Computed properties of Sn2ZrTiO6 (I4mm)

Sn2ZrTiO6 was derived from Pb2HfTiO6 (I4mm) by replacing Pb by Sn, then replacing Hf by Zr.

PBEsol: plane-wave DFT (GPAW), gave the structure
SevenNet-0: machine-learned potential, relaxed for itself
MS2: meta-GGA DFT (VASP), at the PBEsol geometry

Computing times, on virtual CPUs of a shared server
Method | k-points | One run
PBEsol (GPAW) | 8×8×8 | 3 min on 8 CPUs
MS2 (VASP) | 8×8×8 | not given
SevenNet-0 | n/a | under 1 s on 1 CPU
One run is the wall time to compute the 10-atom cell from scratch, at fixed geometry with those k-points, plus any analysis of its bands, orbitals and charges, which differs between methods.

A machine-learned potential finds that this structure, once disturbed, distorts and gains at least 13 meV per atom.

Property | PBEsol | SevenNet-0 | MS2
Band gap (eV) | 1.40 | n/a | 1.42
Formation energy (eV/atom) | −2.410 | −2.369 | n/a
Volume per atom (Å³) | 13.42 | 14.39 | n/a
Harmonic-mean electron mass (m_e) | n/a | n/a | 0.307
Harmonic-mean hole mass (m_e) | 0.47 | n/a | 0.46

In PBEsol the gap is indirect; the valence edge is mainly O p and Sn s; the conduction edge is mainly Sn p.

At 0 K, SevenNet-0 finds it unstable, with imaginary vibration at the zone centre (down to 56i cm⁻¹).

The crystal is tetragonal (I4mm). Its primitive cell in extended XYZ format, in Å:
10
Lattice="-2.7739 2.7739 4.3599 2.7739 -2.7739 4.3599 2.7739 2.7739 -4.3599" pbc="T T T"
O 1.414 1.414 2.778
O 1.36 1.36 -1.581
O -1.414 1.414 2.778
O 1.414 -1.414 2.778
O 0 0 4.92
O 0 0 0.33
Ti 0 0 6.679
Zr 0 0 2.211
Sn 0 2.774 4.132
Sn 2.774 0 4.132

Zr has 5 O at 1.88 to 2.08 Å; Ti has 6 O at 1.76 to 2.37 Å; Sn has 4 O at 2.38 Å.